Relaxed structures: MgF2

In MgF2, every Mg atom was replaced by Cd or Pb. Each began in the structure of MgF2, and the atoms and the lattice relaxed within its symmetry.

CdF2 (Fm-3m), relaxed in PBE (Quantum ESPRESSO):
{"group": "Fm-3m", "cell": {"a": 5.477}, "sites": [["Cd", "4a", 0, 0, 0], ["F", "8c", 0.25, 0.25, 0.25]]}

PbF2 (Fm-3m), relaxed in PBE (Quantum ESPRESSO):
{"group": "Fm-3m", "cell": {"a": 6.0}, "sites": [["F", "8c", 0.25, 0.25, 0.25], ["Pb", "4a", 0, 0, 0]]}
